Computed properties of Hf2Ta2Se2Te5S (Cm)

This crystal was derived from HfNbSeTe3 (Pm; itself made from HfTe2 by substitution) by replacing Nb by Ta, then replacing 16.7% of the Te by S in an ordered pattern.

Method
r2SCAN+rVV10: meta-GGA DFT, gave the structure
rVV10: plane-wave DFT, relaxed for itself

Computing times, on virtual CPUs of a shared AMD EPYC server
Method | k-points | One run
r2SCAN+rVV10 | 6×6×6 | 3 min on 2 CPUs
rVV10 | 6×6×6 | 2.7 min on 2 CPUs
r2SCAN | 6×6×6 | 2.7 min on 2 CPUs
HSE06 | 6×6×6 | 2.9 min on 16 CPUs
One run is the wall time to compute the 12-atom cell from scratch, at fixed geometry with those k-points, plus any analysis of its bands, orbitals and charges, which differs between methods.

The formation energy's elemental references include the S8 molecule. The density of states is a broadened average over interpolated bands, and can be 20% or more from the value at the Fermi level itself.

Structure
The crystal is monoclinic (Cm). Its primitive cell in extended XYZ format, in Å:
12
Lattice="0 -7.5131 0 6.4991 -3.7565 0.0637 -0.0048 -3.7565 6.5965" pbc="T T T"
Se 2.107 -7.537 4.999
Se 2.107 -11.245 4.999
Ta 0.047 -10.903 6.504
Ta 0.047 -7.88 6.504
S 5.322 -13.148 5.126
Te 5.536 -9.391 4.908
Te 4.364 -7.509 1.766
Te 4.364 -3.76 1.766
Te 1.122 -5.635 1.899
Te 0.967 -1.878 1.612
Hf 3.299 -9.391 6.486
Hf 3.176 -5.635 6.523

Properties
Property | Method and value
Formation energy (eV/atom) | r2SCAN+rVV10 gives −0.899, rVV10 gives −0.710
Volume per atom (Å³) | r2SCAN+rVV10 gives 26.84, rVV10 gives 27.44
Density of states within 0.4 eV of E_F (states/eV per atom) | r2SCAN+rVV10 gives 0.32, rVV10 gives 0.44

It has no band gap in r2SCAN+rVV10, and the states at the Fermi level are mainly Ta d and Te p.